Relaxed structures: PdTe

A uniaxial stress strained PdTe along [0001]. Positive strain is tensile. The atoms and the rest of the lattice relaxed, so that the only stress is the imposed one.

PdTe (P63/mmc), relaxed in optB88-vdW (CP2K):
{"group": "P6_3/mmc", "cell": {"a": 4.255, "c": 5.816}, "sites": [["Pd", "2a", 0, 0, 0], ["Te", "2c", "1/3", "2/3", 0.25]]}

PdTe (P63/mmc), -1.2% uniaxial strain along [0001], relaxed in PBEsol (our DFT code):
{"group": "P6_3/mmc", "cell": {"a": 4.175, "c": 5.546}, "sites": [["Pd", "2a", 0, 0, 0], ["Te", "2c", "1/3", "2/3", 0.25]]}

PdTe (P63/mmc), -1.2% uniaxial strain along [0001], relaxed in r2SCAN (our DFT code):
{"group": "P6_3/mmc", "cell": {"a": 4.2, "c": 5.667}, "sites": [["Pd", "2a", 0, 0, 0], ["Te", "2c", "1/3", "2/3", 0.25]]}

PdTe (P63/mmc), -1.2% uniaxial strain along [0001], relaxed in optB88-vdW (CP2K):
{"group": "P6_3/mmc", "cell": {"a": 4.272, "c": 5.746}, "sites": [["Pd", "2a", 0, 0, 0], ["Te", "2c", "1/3", "2/3", 0.25]]}

PdTe (P63/mmc), -2.4% uniaxial strain along [0001], relaxed in PBEsol (our DFT code):
{"group": "P6_3/mmc", "cell": {"a": 4.192, "c": 5.478}, "sites": [["Pd", "2a", 0, 0, 0], ["Te", "2c", "1/3", "2/3", 0.25]]}

PdTe (P63/mmc), -2.4% uniaxial strain along [0001], relaxed in r2SCAN (our DFT code):
{"group": "P6_3/mmc", "cell": {"a": 4.216, "c": 5.599}, "sites": [["Pd", "2a", 0, 0, 0], ["Te", "2c", "1/3", "2/3", 0.25]]}

PdTe (P63/mmc), -2.4% uniaxial strain along [0001], relaxed in optB88-vdW (CP2K):
{"group": "P6_3/mmc", "cell": {"a": 4.289, "c": 5.676}, "sites": [["Pd", "2a", 0, 0, 0], ["Te", "2c", "1/3", "2/3", 0.25]]}

PdTe (P63/mmc), -3.6% uniaxial strain along [0001], relaxed in PBEsol (our DFT code):
{"group": "P6_3/mmc", "cell": {"a": 4.209, "c": 5.411}, "sites": [["Pd", "2a", 0, 0, 0], ["Te", "2c", "1/3", "2/3", 0.25]]}

PdTe (P63/mmc), -3.6% uniaxial strain along [0001], relaxed in r2SCAN (our DFT code):
{"group": "P6_3/mmc", "cell": {"a": 4.232, "c": 5.53}, "sites": [["Pd", "2a", 0, 0, 0], ["Te", "2c", "1/3", "2/3", 0.25]]}

PdTe (P63/mmc), -3.6% uniaxial strain along [0001], relaxed in optB88-vdW (CP2K):
{"group": "P6_3/mmc", "cell": {"a": 4.307, "c": 5.607}, "sites": [["Pd", "2a", 0, 0, 0], ["Te", "2c", "1/3", "2/3", 0.25]]}

PdTe (P63/mmc), -3.6% uniaxial strain along [0001], other dimensions held, relaxed in PBEsol (our DFT code):
{"group": "P6_3/mmc", "cell": {"a": 4.159, "c": 5.411}, "sites": [["Pd", "2a", 0, 0, 0], ["Te", "2c", "1/3", "2/3", 0.25]]}

PdTe (P63/mmc), -3.6% uniaxial strain along [0001], other dimensions held, relaxed in r2SCAN (our DFT code):
{"group": "P6_3/mmc", "cell": {"a": 4.184, "c": 5.53}, "sites": [["Pd", "2a", 0, 0, 0], ["Te", "2c", "1/3", "2/3", 0.25]]}

PdTe (P63/mmc), -3.6% uniaxial strain along [0001], other dimensions held, relaxed in optB88-vdW (CP2K):
{"group": "P6_3/mmc", "cell": {"a": 4.255, "c": 5.607}, "sites": [["Pd", "2a", 0, 0, 0], ["Te", "2c", "1/3", "2/3", 0.25]]}
